LaTiO2Te (P4/mmm)

This crystal was built from LaTiO2S (P4/mmm; itself made from LaTiO3 by substitution) by replacing S by Te.

Method
We optimised the atoms and lattice with plane-wave PBE in VASP, keeping the symmetry. For comparison we relaxed it with the machine-learned potential SevenNet-0.

Computing times, on virtual CPUs of a shared server
Method | k-points | One run
PBE (VASP) | 9×9×8 | 3.5 min on 2 CPUs
SevenNet-0 | n/a | under 1 s on 1 CPU
One run is the wall time to compute the 5-atom cell from scratch, at fixed geometry with those k-points, plus any analysis of its bands, orbitals and charges, which differs between methods.

A machine-learned potential finds that this structure, once disturbed, distorts and gains at least 578 meV per atom. The density of states is a broadened average over interpolated bands, and can be 20% or more from the value at the Fermi level itself. The spins were started parallel, and another order may lie lower.

Structure
{"space_group": "P4/mmm (No. 123)", "abc_angstrom": [4.192, 4.192, 5.388], "angles": [90, 90, 90], "sites": [["O", "2e", 0, 0.5, 0.5], ["Te", "1c", 0.5, 0.5, 0], ["Ti", "1d", 0.5, 0.5, 0.5], ["La", "1a", 0, 0, 0]]}

Properties
Method | Formation energy (eV/atom) | Spin moment per atom (μB) | Volume per atom (Å³) | Density of states at E_F (states/eV per atom)
PBE | −1.847 | 0.03 | 18.94 | 0.45
SevenNet-0 | −1.866 | n/a | 18.68 | n/a

It has no band gap in PBE, and the states at the Fermi level are mainly Ti d. With 12×12×10 k-points in place of 9×9×8, PBE gives a spin moment per atom of 0.00 μB.

Stability
At 0 K, SevenNet-0 finds it unstable, with imaginary vibration at the zone centre (down to 416i cm⁻¹).